Relaxed structures: Si3GeSn2

One point defect at a time was put into Si3GeSn2: Ge vacancy; Si-on-Ge antisite; Si interstitial. The perfect cell has 24 atoms. Its lattice was held, and the atoms relaxed.

Si3GeSn2 (P3m1), relaxed in PBE (GPAW):
{"group": "P3m1", "cell": {"a": 4.175, "c": 10.286}, "sites": [["Ge", "1b", "1/3", "2/3", 0.1765], ["Si", "1a", 0, 0, 0.7576], ["Si", "1b", "1/3", "2/3", 0.4113], ["Si", "1c", "2/3", "1/3", 0.8237], ["Sn", "1a", 0, 0, 0.5016], ["Sn", "1c", "2/3", "1/3", 0.0792]]}

A neutral Ge vacancy in Si3GeSn2 (P3m1), 24-atom cell, relaxed in PBE (GPAW):
{"group": "P3m1", "cell": {"a": 8.351, "c": 10.286}, "sites": [["Ge", "3d", 0.0104, 0.5052, 0.1758], ["Si", "1a", 0, 0, 0.3679], ["Si", "1b", "1/3", "2/3", 0.7665], ["Si", "1c", "2/3", "1/3", 0.8216], ["Si", "3d", 0.1645, 0.329, 0.8298], ["Si", "3d", 0.3294, 0.1647, 0.756], ["Si", "3d", 0.5014, 0.0028, 0.411], ["Sn", "1b", "1/3", "2/3", 0.5059], ["Sn", "1c", "2/3", "1/3", 0.0821], ["Sn", "3d", 0.1391, 0.2782, 0.0919], ["Sn", "3d", 0.3172, 0.1586, 0.4954]]}

A neutral Si-on-Ge antisite in Si3GeSn2 (P3m1), 24-atom cell, relaxed in PBE (GPAW):
{"group": "P3m1", "cell": {"a": 8.351, "c": 10.286}, "sites": [["Ge", "3d", 0.0004, 0.5002, 0.1764], ["Si", "1a", 0, 0, 0.1768], ["Si", "1a", 0, 0, 0.4066], ["Si", "1b", "1/3", "2/3", 0.7592], ["Si", "1c", "2/3", "1/3", 0.823], ["Si", "3d", 0.0001, 0.5, 0.4114], ["Si", "3d", 0.1663, 0.3326, 0.8247], ["Si", "3d", 0.3327, 0.1663, 0.7571], ["Sn", "1b", "1/3", "2/3", 0.5025], ["Sn", "1c", "2/3", "1/3", 0.0791], ["Sn", "3d", 0.1646, 0.3292, 0.0807], ["Sn", "3d", 0.3322, 0.1661, 0.5007]]}

A neutral Si interstitial in Si3GeSn2 (P3m1), 24-atom cell, relaxed in PBE (GPAW):
25
Lattice="8.3509 0 0 -4.1755 7.2321 0 0 0 10.2856" pbc="T T T"
Sn 2.038 1.156 0.707
Sn -0.076 4.751 0.778
Sn 4.152 4.751 0.779
Sn 6.216 1.211 0.868
Ge 2.038 5.952 1.739
Ge -2.137 5.999 1.777
Ge 0.013 2.375 1.866
Ge 4.066 2.373 1.865
Si -2.136 5.974 4.184
Si 2.038 6.003 4.166
Si -0.015 2.364 4.27
Si 4.094 2.364 4.271
Sn 6.215 3.558 5.122
Sn -0.053 7.17 5.141
Sn 4.13 7.168 5.139
Sn 2.039 3.616 5.189
Si -2.132 3.71 7.743
Si -0.126 7.07 7.75
Si 4.192 7.062 7.748
Si 2.035 3.453 7.807
Si 2.03 1.018 8.353
Si -0.021 4.693 8.452
Si 4.097 4.679 8.453
Si -0.899 1.758 8.76
Si 4.954 1.768 8.773
